Trigonal SiC3O8 from first principles

SiC3O8 was modelled from SiO2 (P63/mmc) by replacing 75% of the Si by Ge in an ordered pattern, then replacing Ge by C.

How was it computed?
Structure relaxed by PBE in the program GPAW. Also run on that structure: the hybrid HSE06@PBE (GPAW). Relaxed separately: the machine-learned potential SevenNet-l3i5.

Computing times, on virtual CPUs of a shared server
Method | k-points | One run
PBE (GPAW) | 7×7×4 | 5.4 min on 2 CPUs
HSE06@PBE (GPAW) | 4×4×2 | 2.6 min on 4 CPUs
SevenNet-l3i5 | n/a | under 1 s on 1 CPU
One run is the wall time to compute the 12-atom cell from scratch, at fixed geometry with those k-points, plus any analysis of its bands, orbitals and charges, which differs between methods.

An atom moved by 0.9 Å as the cell relaxed, so its bonds may not be those that it was built with. The cell's proportions changed by 33% as it relaxed. A machine-learned potential finds that this structure, once disturbed, distorts and gains at least 295 meV per atom. The formation energy's elemental references include diamond-cubic C.

What does the calculation predict?
Band gap (eV): PBE gives 2.12, HSE06@PBE gives 4.20
Formation energy (eV/atom): PBE gives −1.077, SevenNet-l3i5 gives −1.098
Volume per atom (Å³): PBE gives 15.60, SevenNet-l3i5 gives 17.15
Harmonic-mean electron mass (m_e): PBE gives 0.795

In PBE the gap is direct; the valence edge is mainly O p; the conduction edge is mainly C p and C s.

What is known of its stability?
At 0 K, SevenNet-l3i5 finds it unstable, with imaginary vibration at the zone centre (down to 682i cm⁻¹).

Where are the atoms?
The crystal is trigonal (P3m1). Its primitive cell in POSCAR format:
SiC3O8
1.0
4.6257 0 0
-2.3129 4.006 0
0 0 10.1022
O C Si
8 3 1
Direct
0.9823 0.4911 0.9781
0.4958 0.9916 0.501
0.4958 0.5042 0.501
0.5089 0.4911 0.9781
0.6667 0.3333 0.6954
0.3333 0.6667 0.2217
0.0084 0.5042 0.501
0.5089 0.0177 0.9781
0.6667 0.3333 0.9832
0.3333 0.6667 0.5142
0.6667 0.3333 0.5775
0.3333 0.6667 0.0706